Relaxed structures: Hf3Pd3Zn2

In Hf3Pd3Zn2, one Pd atom in 12 was replaced by Li, Cd or In. All runs used one cell of 32 atoms, in which the atoms and the lattice relaxed.

Hf3Pd3Zn2 (P63/mcm), relaxed in HSE12s:
{"group": "P6_3/mcm", "cell": {"a": 7.874, "c": 5.216}, "sites": [["Hf", "6g", 0, 0.2506, 0.25], ["Pd", "6g", 0, 0.3974, 0.75], ["Zn", "4d", "1/3", "2/3", 0]]}

Li substituting for Pd in Hf3Pd3Zn2 (P63/mcm), 1 in 12, relaxed in r2SCAN:
{"group": "Amm2", "cell": {"a": 10.366, "b": 13.431, "c": 7.915}, "sites": [["Hf", "2a", 0, 0, 0.2461], ["Hf", "2b", 0.5, 0, 0.2523], ["Hf", "4c", 0.2516, 0, 0.7486], ["Hf", "4d", 0, 0.1221, 0.885], ["Hf", "4e", 0.5, 0.125, 0.8752], ["Hf", "8f", 0.2505, 0.1255, 0.1263], ["Li", "2a", 0, 0, 0.5838], ["Pd", "2b", 0.5, 0, 0.6013], ["Pd", "4c", 0.2484, 0, 0.4002], ["Pd", "4d", 0, 0.2006, 0.2026], ["Pd", "4e", 0.5, 0.199, 0.1995], ["Pd", "8f", 0.2476, 0.1969, 0.799], ["Zn", "8f", 0.1245, 0.1674, 0.4997], ["Zn", "8f", 0.3745, 0.1684, 0.4986]]}

Li substituting for Pd in Hf3Pd3Zn2 (P63/mcm), 1 in 12, relaxed in PBEsol:
{"group": "Amm2", "cell": {"a": 10.275, "b": 13.371, "c": 7.855}, "sites": [["Hf", "2a", 0, 0, 0.246], ["Hf", "2b", 0.5, 0, 0.2512], ["Hf", "4c", 0.2515, 0, 0.7496], ["Hf", "4d", 0, 0.1215, 0.8851], ["Hf", "4e", 0.5, 0.1247, 0.875], ["Hf", "8f", 0.2504, 0.1254, 0.1262], ["Li", "2a", 0, 0, 0.5838], ["Pd", "2b", 0.5, 0, 0.6], ["Pd", "4c", 0.2489, 0, 0.4008], ["Pd", "4d", 0, 0.2013, 0.2029], ["Pd", "4e", 0.5, 0.1996, 0.1995], ["Pd", "8f", 0.2476, 0.1975, 0.799], ["Zn", "8f", 0.1245, 0.1669, 0.4996], ["Zn", "8f", 0.3745, 0.1682, 0.4986]]}

Li substituting for Pd in Hf3Pd3Zn2 (P63/mcm), 1 in 12, relaxed in HSE06:
{"group": "Amm2", "cell": {"a": 10.407, "b": 13.48, "c": 7.963}, "sites": [["Hf", "2a", 0, 0, 0.2517], ["Hf", "2b", 0.5, 0, 0.2446], ["Hf", "4c", 0.248, 0, 0.7493], ["Hf", "4d", 0, 0.1249, 0.8756], ["Hf", "4e", 0.5, 0.1226, 0.8856], ["Hf", "8f", 0.2495, 0.1251, 0.1267], ["Li", "2b", 0.5, 0, 0.5837], ["Pd", "2a", 0, 0, 0.6022], ["Pd", "4c", 0.2513, 0, 0.3998], ["Pd", "4d", 0, 0.1987, 0.2], ["Pd", "4e", 0.5, 0.2001, 0.2027], ["Pd", "8f", 0.2525, 0.1963, 0.7983], ["Zn", "8f", 0.1255, 0.1686, 0.4986], ["Zn", "8f", 0.3751, 0.1682, 0.4994]]}

Cd substituting for Pd in Hf3Pd3Zn2 (P63/mcm), 1 in 12, relaxed in r2SCAN:
{"group": "Amm2", "cell": {"a": 10.379, "b": 13.531, "c": 7.934}, "sites": [["Cd", "2a", 0, 0, 0.5886], ["Hf", "2a", 0, 0, 0.2343], ["Hf", "2b", 0.5, 0, 0.2552], ["Hf", "4c", 0.2557, 0, 0.7518], ["Hf", "4d", 0, 0.127, 0.8856], ["Hf", "4e", 0.5, 0.1261, 0.8769], ["Hf", "8f", 0.2512, 0.1258, 0.1269], ["Pd", "2b", 0.5, 0, 0.6035], ["Pd", "4c", 0.2484, 0, 0.3995], ["Pd", "4d", 0, 0.2007, 0.2007], ["Pd", "4e", 0.5, 0.1988, 0.1999], ["Pd", "8f", 0.2493, 0.1972, 0.7997], ["Zn", "8f", 0.1268, 0.1718, 0.4963], ["Zn", "8f", 0.3751, 0.1677, 0.4997]]}

Cd substituting for Pd in Hf3Pd3Zn2 (P63/mcm), 1 in 12, relaxed in PBEsol:
{"group": "Amm2", "cell": {"a": 10.292, "b": 13.46, "c": 7.881}, "sites": [["Cd", "2b", 0.5, 0, 0.5885], ["Hf", "2a", 0, 0, 0.2544], ["Hf", "2b", 0.5, 0, 0.2342], ["Hf", "4c", 0.2445, 0, 0.7523], ["Hf", "4d", 0, 0.1258, 0.8769], ["Hf", "4e", 0.5, 0.1266, 0.8858], ["Hf", "8f", 0.2489, 0.1257, 0.1267], ["Pd", "2a", 0, 0, 0.6022], ["Pd", "4c", 0.2515, 0, 0.4002], ["Pd", "4d", 0, 0.1994, 0.2001], ["Pd", "4e", 0.5, 0.2014, 0.2011], ["Pd", "8f", 0.2506, 0.1977, 0.7994], ["Zn", "8f", 0.1248, 0.1675, 0.4996], ["Zn", "8f", 0.3732, 0.1716, 0.4963]]}

Cd substituting for Pd in Hf3Pd3Zn2 (P63/mcm), 1 in 12, relaxed in HSE06:
{"group": "Amm2", "cell": {"a": 10.416, "b": 13.595, "c": 7.974}, "sites": [["Cd", "2a", 0, 0, 0.5883], ["Hf", "2a", 0, 0, 0.2335], ["Hf", "2b", 0.5, 0, 0.2547], ["Hf", "4c", 0.2561, 0, 0.7523], ["Hf", "4d", 0, 0.1274, 0.8858], ["Hf", "4e", 0.5, 0.1259, 0.8774], ["Hf", "8f", 0.2512, 0.1256, 0.1267], ["Pd", "2b", 0.5, 0, 0.6041], ["Pd", "4c", 0.2482, 0, 0.3991], ["Pd", "4d", 0, 0.2003, 0.2003], ["Pd", "4e", 0.5, 0.1986, 0.2002], ["Pd", "8f", 0.2492, 0.197, 0.7996], ["Zn", "8f", 0.1267, 0.1721, 0.4962], ["Zn", "8f", 0.3751, 0.1678, 0.4998]]}

In substituting for Pd in Hf3Pd3Zn2 (P63/mcm), 1 in 12, relaxed in r2SCAN:
{"group": "Amm2", "cell": {"a": 10.373, "b": 13.572, "c": 7.94}, "sites": [["Hf", "2a", 0, 0, 0.2566], ["Hf", "2b", 0.5, 0, 0.2302], ["Hf", "4c", 0.2427, 0, 0.7528], ["Hf", "4d", 0, 0.1263, 0.8782], ["Hf", "4e", 0.5, 0.128, 0.8844], ["Hf", "8f", 0.249, 0.1263, 0.1267], ["In", "2b", 0.5, 0, 0.5867], ["Pd", "2a", 0, 0, 0.6042], ["Pd", "4c", 0.252, 0, 0.3994], ["Pd", "4d", 0, 0.1988, 0.2002], ["Pd", "4e", 0.5, 0.2007, 0.2001], ["Pd", "8f", 0.2498, 0.1973, 0.8001], ["Zn", "8f", 0.1248, 0.1676, 0.5001], ["Zn", "8f", 0.3729, 0.1735, 0.4961]]}

In substituting for Pd in Hf3Pd3Zn2 (P63/mcm), 1 in 12, relaxed in PBEsol:
{"group": "Amm2", "cell": {"a": 10.293, "b": 13.49, "c": 7.888}, "sites": [["Hf", "2a", 0, 0, 0.2553], ["Hf", "2b", 0.5, 0, 0.2303], ["Hf", "4c", 0.2429, 0, 0.7533], ["Hf", "4d", 0, 0.1261, 0.878], ["Hf", "4e", 0.5, 0.1273, 0.885], ["Hf", "8f", 0.249, 0.126, 0.1267], ["In", "2b", 0.5, 0, 0.5868], ["Pd", "2a", 0, 0, 0.6027], ["Pd", "4c", 0.2518, 0, 0.4004], ["Pd", "4d", 0, 0.1994, 0.2003], ["Pd", "4e", 0.5, 0.2013, 0.2009], ["Pd", "8f", 0.2498, 0.1977, 0.7996], ["Zn", "8f", 0.1247, 0.1674, 0.5], ["Zn", "8f", 0.3728, 0.1734, 0.4959]]}

In substituting for Pd in Hf3Pd3Zn2 (P63/mcm), 1 in 12, relaxed in HSE06:
{"group": "Amm2", "cell": {"a": 10.405, "b": 13.648, "c": 7.976}, "sites": [["Hf", "2a", 0, 0, 0.23], ["Hf", "2b", 0.5, 0, 0.2566], ["Hf", "4c", 0.2575, 0, 0.7535], ["Hf", "4d", 0, 0.1285, 0.8838], ["Hf", "4e", 0.5, 0.1262, 0.8792], ["Hf", "8f", 0.2507, 0.1262, 0.1263], ["In", "2a", 0, 0, 0.5864], ["Pd", "2b", 0.5, 0, 0.6053], ["Pd", "4c", 0.2476, 0, 0.3992], ["Pd", "4d", 0, 0.2003, 0.1992], ["Pd", "4e", 0.5, 0.1986, 0.2006], ["Pd", "8f", 0.2504, 0.1972, 0.8002], ["Zn", "8f", 0.1267, 0.1735, 0.496], ["Zn", "8f", 0.375, 0.1677, 0.5002]]}

In substituting for Pd in Hf3Pd3Zn2 (P63/mcm), 1 in 12, relaxed in HSE12s:
{"group": "Amm2", "cell": {"a": 10.422, "b": 13.657, "c": 7.975}, "sites": [["Hf", "2a", 0, 0, 0.2293], ["Hf", "2b", 0.5, 0, 0.257], ["Hf", "4c", 0.2575, 0, 0.7535], ["Hf", "4d", 0, 0.1284, 0.883], ["Hf", "4e", 0.5, 0.1263, 0.8788], ["Hf", "8f", 0.2507, 0.1264, 0.1264], ["In", "2a", 0, 0, 0.5861], ["Pd", "2b", 0.5, 0, 0.6053], ["Pd", "4c", 0.2475, 0, 0.399], ["Pd", "4d", 0, 0.2002, 0.1991], ["Pd", "4e", 0.5, 0.1985, 0.2005], ["Pd", "8f", 0.2504, 0.1974, 0.8005], ["Zn", "8f", 0.1267, 0.1735, 0.4963], ["Zn", "8f", 0.3751, 0.1676, 0.5004]]}
